Relaxed structures: SrCa3Ag4

One point defect at a time was put into SrCa3Ag4: Sr-on-Ca antisite (site 3 of 3); Sr vacancy; Ag vacancy (next to 2 Ag, 5 Ca and 2 Sr). The perfect cell has 32 atoms. Its lattice was held, and the atoms relaxed.

SrCa3Ag4 (Pmm2), relaxed in r2SCAN:
{"group": "Pmm2", "cell": {"a": 4.186, "b": 4.66, "c": 11.483}, "sites": [["Ag", "1a", 0, 0, 0.5686], ["Ag", "1b", 0, 0.5, 0.7102], ["Ag", "1c", 0.5, 0, 0.0804], ["Ag", "1d", 0.5, 0.5, 0.2255], ["Ca", "1a", 0, 0, 0.2914], ["Ca", "1c", 0.5, 0, 0.7761], ["Ca", "1d", 0.5, 0.5, 0.5032], ["Sr", "1b", 0, 0.5, 0.0003]]}

SrCa3Ag4 (Pmm2), relaxed in PBEsol:
{"group": "Pmm2", "cell": {"a": 4.117, "b": 4.619, "c": 11.334}, "sites": [["Ag", "1a", 0, 0, 0.7108], ["Ag", "1b", 0, 0.5, 0.5687], ["Ag", "1c", 0.5, 0, 0.2251], ["Ag", "1d", 0.5, 0.5, 0.0796], ["Ca", "1b", 0, 0.5, 0.2907], ["Ca", "1c", 0.5, 0, 0.503], ["Ca", "1d", 0.5, 0.5, 0.7775], ["Sr", "1a", 0, 0, 0.0003]]}

A neutral Sr-on-Ca antisite (site 3 of 3) in SrCa3Ag4 (Pmm2), 32-atom cell, relaxed in r2SCAN:
{"group": "Fmm2", "cell": {"a": 9.32, "b": 16.743, "c": 22.966}, "sites": [["Ag", "4a", 0, 0, 0.3349], ["Ag", "4a", 0, 0, 0.833], ["Ag", "8b", 0.25, 0.25, 0.262], ["Ag", "8c", 0, 0.125, 0.5916], ["Ag", "8c", 0, 0.1276, 0.0917], ["Ag", "8c", 0, 0.2488, 0.8346], ["Ag", "8d", 0.2489, 0, 0.262], ["Ag", "16e", 0.2478, 0.128, 0.5205], ["Ca", "4a", 0, 0, 0.4875], ["Ca", "8b", 0.25, 0.25, 0.1243], ["Ca", "8c", 0, 0.125, 0.7293], ["Ca", "8c", 0, 0.1252, 0.2295], ["Ca", "8c", 0, 0.2494, 0.4866], ["Ca", "8d", 0.2499, 0, 0.6238], ["Sr", "4a", 0, 0, 0.9848], ["Sr", "16e", 0.2473, 0.1258, 0.3739]]}

A neutral Sr-on-Ca antisite (site 3 of 3) in SrCa3Ag4 (Pmm2), 32-atom cell, relaxed in PBEsol:
{"group": "Fmm2", "cell": {"a": 9.237, "b": 16.469, "c": 22.668}, "sites": [["Ag", "4a", 0, 0, 0.1648], ["Ag", "4a", 0, 0, 0.6667], ["Ag", "8b", 0.25, 0.25, 0.2377], ["Ag", "8c", 0, 0.1251, 0.9085], ["Ag", "8c", 0, 0.1276, 0.4084], ["Ag", "8c", 0, 0.2487, 0.6649], ["Ag", "8d", 0.2489, 0, 0.2379], ["Ag", "16e", 0.2479, 0.1281, 0.9798], ["Ca", "4a", 0, 0, 0.0131], ["Ca", "8b", 0.25, 0.25, 0.3755], ["Ca", "8c", 0, 0.1249, 0.7704], ["Ca", "8c", 0, 0.1252, 0.2702], ["Ca", "8c", 0, 0.2496, 0.0141], ["Ca", "8d", 0.2497, 0, 0.3763], ["Sr", "4a", 0, 0, 0.5158], ["Sr", "16e", 0.2475, 0.1256, 0.126]]}

A neutral Sr vacancy in SrCa3Ag4 (Pmm2), 32-atom cell, relaxed in r2SCAN:
{"group": "Fmm2", "cell": {"a": 9.32, "b": 16.743, "c": 22.966}, "sites": [["Ag", "4a", 0, 0, 0.1491], ["Ag", "4a", 0, 0, 0.6435], ["Ag", "8b", 0.25, 0.25, 0.2145], ["Ag", "8c", 0, 0.1217, 0.8888], ["Ag", "8c", 0, 0.1228, 0.3877], ["Ag", "8c", 0, 0.2484, 0.6439], ["Ag", "8d", 0.2477, 0, 0.7154], ["Ag", "16e", 0.2467, 0.1226, 0.9607], ["Ca", "8b", 0.25, 0.25, 0.3558], ["Ca", "8c", 0, 0.1245, 0.7488], ["Ca", "8c", 0, 0.1256, 0.249], ["Ca", "8d", 0.2482, 0, 0.8554], ["Ca", "16e", 0.2448, 0.1236, 0.1096], ["Sr", "4a", 0, 0, 0.4998], ["Sr", "8c", 0, 0.249, 0.4983]]}

A neutral Sr vacancy in SrCa3Ag4 (Pmm2), 32-atom cell, relaxed in PBEsol:
{"group": "Fmm2", "cell": {"a": 9.237, "b": 16.469, "c": 22.668}, "sites": [["Ag", "4a", 0, 0, 0.3564], ["Ag", "4a", 0, 0, 0.8519], ["Ag", "8b", 0.25, 0.25, 0.2855], ["Ag", "8c", 0, 0.1212, 0.1109], ["Ag", "8c", 0, 0.1227, 0.612], ["Ag", "8c", 0, 0.2478, 0.3565], ["Ag", "8d", 0.2481, 0, 0.2846], ["Ag", "16e", 0.2465, 0.1219, 0.0389], ["Ca", "8b", 0.25, 0.25, 0.1435], ["Ca", "8c", 0, 0.1247, 0.2511], ["Ca", "8c", 0, 0.1256, 0.7511], ["Ca", "8d", 0.2488, 0, 0.1445], ["Ca", "16e", 0.2445, 0.1235, 0.891], ["Sr", "4a", 0, 0, 0.5], ["Sr", "8c", 0, 0.249, 0.5018]]}

A neutral Ag vacancy (next to 2 Ag, 5 Ca and 2 Sr) in SrCa3Ag4 (Pmm2), 32-atom cell, relaxed in r2SCAN:
{"group": "Fmm2", "cell": {"a": 9.32, "b": 16.743, "c": 22.966}, "sites": [["Ag", "4a", 0, 0, 0.512], ["Ag", "8b", 0.25, 0.25, 0.085], ["Ag", "8c", 0, 0.125, 0.2695], ["Ag", "8c", 0, 0.1253, 0.7698], ["Ag", "8c", 0, 0.2486, 0.0121], ["Ag", "8d", 0.2439, 0, 0.5863], ["Ag", "16e", 0.2499, 0.1242, 0.8411], ["Ca", "4a", 0, 0, 0.3737], ["Ca", "4a", 0, 0, 0.8717], ["Ca", "8b", 0.25, 0.25, 0.2367], ["Ca", "8c", 0, 0.2497, 0.8736], ["Ca", "8d", 0.25, 0, 0.2364], ["Ca", "16e", 0.2465, 0.1259, 0.48], ["Sr", "8c", 0, 0.1222, 0.1233], ["Sr", "8c", 0, 0.1266, 0.6248]]}

A neutral Ag vacancy (next to 2 Ag, 5 Ca and 2 Sr) in SrCa3Ag4 (Pmm2), 32-atom cell, relaxed in PBEsol:
{"group": "Fmm2", "cell": {"a": 9.237, "b": 16.469, "c": 22.668}, "sites": [["Ag", "4a", 0, 0, 0.488], ["Ag", "8b", 0.25, 0.25, 0.4146], ["Ag", "8c", 0, 0.1249, 0.7307], ["Ag", "8c", 0, 0.1252, 0.2304], ["Ag", "8c", 0, 0.2491, 0.9877], ["Ag", "8d", 0.245, 0, 0.4136], ["Ag", "16e", 0.2498, 0.1241, 0.1589], ["Ca", "4a", 0, 0, 0.1282], ["Ca", "4a", 0, 0, 0.6262], ["Ca", "8b", 0.25, 0.25, 0.264], ["Ca", "8c", 0, 0.2499, 0.1264], ["Ca", "8d", 0.25, 0, 0.7642], ["Ca", "16e", 0.247, 0.126, 0.5197], ["Sr", "8c", 0, 0.1224, 0.8765], ["Sr", "8c", 0, 0.1263, 0.3753]]}
